Relaxed structures: HgZnS2

Biaxial strain was applied to HgZnS2 in the (11-20) plane. Positive strain is tensile. Indices refer to the conventional cell of the ordered crystal (P3m1). The atoms and the rest of the lattice relaxed, so that the only stress is the imposed one.

HgZnS2 (P3m1), -1% biaxial strain in the (11-20) plane, relaxed in PBEsol (VASP):
{"group": "Cm", "cell": {"a": 6.77, "b": 3.992, "c": 6.513, "beta": 90.0}, "sites": [["Hg", "2a", 0.3335, 0, 0.0103], ["S", "2a", 0.1709, 0.5, 0.8497], ["S", "2a", 0.3301, 0, 0.3938], ["Zn", "2a", 0.1655, 0.5, 0.4962]]}

HgZnS2 (P3m1), +1% biaxial strain in the (11-20) plane, relaxed in PBEsol (VASP):
{"group": "Cm", "cell": {"a": 6.907, "b": 3.906, "c": 6.644, "beta": 90.0}, "sites": [["Hg", "2a", 0.1661, 0.5, 0.9877], ["S", "2a", 0.1643, 0.5, 0.6088], ["S", "2a", 0.3366, 0, 0.1521], ["Zn", "2a", 0.3329, 0, 0.5014]]}

HgZnS2 (P3m1), +2% biaxial strain in the (11-20) plane, relaxed in PBEsol (VASP):
{"group": "Cm", "cell": {"a": 6.975, "b": 3.868, "c": 6.71, "beta": 90.0}, "sites": [["Hg", "2a", 0.1655, 0.5, 0.9869], ["S", "2a", 0.1624, 0.5, 0.61], ["S", "2a", 0.3394, 0, 0.1528], ["Zn", "2a", 0.3327, 0, 0.5003]]}

HgZnS2 (P3m1), +2% biaxial strain in the (11-20) plane, other dimensions held, relaxed in PBEsol (VASP):
{"group": "Cm", "cell": {"a": 6.975, "b": 3.948, "c": 6.71, "beta": 90.0}, "sites": [["Hg", "2a", 0.1661, 0.5, 0.9889], ["S", "2a", 0.1646, 0.5, 0.6093], ["S", "2a", 0.3364, 0, 0.1512], ["Zn", "2a", 0.3329, 0, 0.5006]]}
